Orthorhombic MoNi3 from first principles

This crystal was modelled from MoPt3 (Pmmm) by replacing Pt by Ni.

Method
Structure relaxed by r2SCAN in a DFT program. Relaxed separately: the hybrid HSE06.

Computing times, on virtual CPUs of a shared AMD EPYC server
Method | k-points | One run
r2SCAN | 14×10×7 | 41 s on 1 CPU
r2SCAN+rVV10 | 14×10×7 | 20 s on 1 CPU
HSE06 | 11×8×6 | 60 s on 2 CPUs
One run is the wall time to compute the 4-atom cell from scratch, at fixed geometry with those k-points, plus any analysis of its bands, orbitals and charges, which differs between methods.

The properties listed below are for a state with no moment on Ni. The plasma energy is the unscreened one, from the bands' slopes on the Fermi surface, which was sampled on a fine grid of its own, and not on the k-mesh. It is not the plasmon's energy, which is shifted by transitions between bands. Among metals that have been measured, Drude fits to optical data mostly come within 10% of such values for simple and noble metals. They are up to about 40% lower for transition metals and their compounds, and lower still for strongly correlated ones. The mean over directions is a root mean square. The product ρλ of resistivity and mean free path follows from the Fermi surface alone, which was sampled on a fine grid of its own, and not on the k-mesh. It assumes one mean free path λ for all electrons, and gives neither ρ nor λ by itself. The smaller it is, the less resistivity a thin film's or wire's surfaces add. As a guide to real films it is rough: among metals that have been measured, fits to resistivity against thickness match it for some, and are larger for most, at times tenfold. The mean over directions is a harmonic one. HSE06 tends to make a metal's bands too wide and its moments too large, so a GGA is often nearer to measurement.

Structure
The crystal is orthorhombic (Pmmm). Its primitive cell in fractional coordinates:
a, b, c = 2.578, 3.61, 5.013 Å; α, β, γ = 90°, 90°, 90°
Mo 0 0 0
Ni 0 0 0.5
Ni 0.5 0.5 0.2585
Ni 0.5 0.5 0.7415

Stability
At 0 K, r2SCAN finds no imaginary vibration at the zone centre. In r2SCAN it is unstable against its elements.

Properties
Formation energy (eV/atom): r2SCAN gives 0.038, HSE06 gives 0.167
Volume per atom (Å³): r2SCAN gives 11.66, HSE06 gives 11.57
Drude plasma energy (mean over directions), in eV: r2SCAN gives 5.34
Resistivity times mean free path, ρλ (mean over directions), in 10⁻¹⁶ Ω m²: r2SCAN gives 7.48

It has no band gap in r2SCAN, and the states at the Fermi level are mainly Ni d and Mo d. It has none in HSE06 either. The force field EAM has no result, as it relaxes the crystal to another structure.

Experiment
A sample of this composition has been made, with a cell that fits Fm-3m (quoted by Müller et al., 2026).